Relaxed structures: Li2O

In Li2O, every Li atom was replaced by Na, K, Cu or Ag. Each began in the structure of Li2O, and the atoms and the lattice relaxed within its symmetry.

Li2O (P42/mnm), relaxed in r2SCAN (VASP):
{"group": "P4_2/mnm", "cell": {"a": 4.277, "c": 3.07}, "sites": [["Li", "4f", 0.1877, 0.8123, 0.5], ["O", "2a", 0, 0, 0]]}

Na2O (P42/mnm), relaxed in r2SCAN (VASP):
{"group": "P4_2/mnm", "cell": {"a": 5.196, "c": 3.638}, "sites": [["Na", "4f", 0.1898, 0.8102, 0.5], ["O", "2a", 0, 0, 0]]}

K2O (P42/mnm), relaxed in r2SCAN (VASP):
{"group": "P4_2/mnm", "cell": {"a": 6.052, "c": 4.214}, "sites": [["K", "4f", 0.1885, 0.8115, 0.5], ["O", "2a", 0, 0, 0]]}

K2O (P42/mnm), relaxed in PBEsol (Quantum ESPRESSO):
{"group": "P4_2/mnm", "cell": {"a": 6.039, "c": 4.151}, "sites": [["K", "4f", 0.189, 0.811, 0.5], ["O", "2a", 0, 0, 0]]}

Cu2O (P42/mnm), unstable to distortion according to a learned potential, relaxed in r2SCAN (VASP):
{"group": "P4_2/mnm", "cell": {"a": 4.932, "c": 2.791}, "sites": [["Cu", "4f", 0.224, 0.776, 0.5], ["O", "2a", 0, 0, 0]]}

Cu2O (P42/mnm), unstable to distortion according to a learned potential, relaxed in PBEsol (Quantum ESPRESSO):
{"group": "P4_2/mnm", "cell": {"a": 4.914, "c": 2.738}, "sites": [["Cu", "4f", 0.2247, 0.7753, 0.5], ["O", "2a", 0, 0, 0]]}
